Crystal record: Mn2NiAuSb2 (R3m)

The starting structure is that of NiMnSb (F-43m), with half of the Ni replaced by Au in one ordered arrangement.

How was it computed?
Structure relaxed by PBE in the program VASP. Relaxed separately: the machine-learned potential PET-OMat-S.

Computing times, on virtual CPUs of a shared server
Method | k-points | One run
PBE (VASP) | 10×10×10 | 3.6 min on 4 CPUs
PET-OMat-S | n/a | under 1 s on 1 CPU
One run is the wall time to compute the 6-atom cell from scratch, at fixed geometry with those k-points, plus any analysis of its bands, orbitals and charges, which differs between methods.

The density of states is a broadened average over interpolated bands, and can be 20% or more from the value at the Fermi level itself. The formation energy's elemental references include antiferromagnetic fcc Mn. Bulk Mn2NiAuSb2 was computed with parallel spins. At its relaxed geometry under PBE, one antiparallel start ends about 35 meV per magnetic atom higher, and no other order was tried.

What does the calculation predict?
Property | PBE | PET-OMat-S
Formation energy (eV/atom) | −0.089 | −0.094
Spin moment per atom (μB) | 1.49 | n/a
Volume per atom (Å³) | 19.74 | 19.75
Bulk modulus (GPa) | n/a | 89
Density of states at E_F (states/eV per atom) | 0.24 | n/a

It has no band gap in PBE.

What is known of its stability?
At 0 K, PET-OMat-S finds no imaginary vibration in a supercell of 24 atoms.

Where are the atoms?
The crystal is trigonal (R3m). Its primitive cell in POSCAR format:
Mn2NiAuSb2
1.0
-2.1767 3.7702 0
-2.1767 -3.7702 0
2.1767 -1.2567 7.2176
Mn Ni Sb Au
2 1 2 1
Direct
0.2352 0.6176 0.8528
0.2598 0.1299 0.3897
0.0027 0.5014 0.5041
0.7372 0.8686 0.6058
0.768 0.384 0.152
0.9971 0.9985 0.9956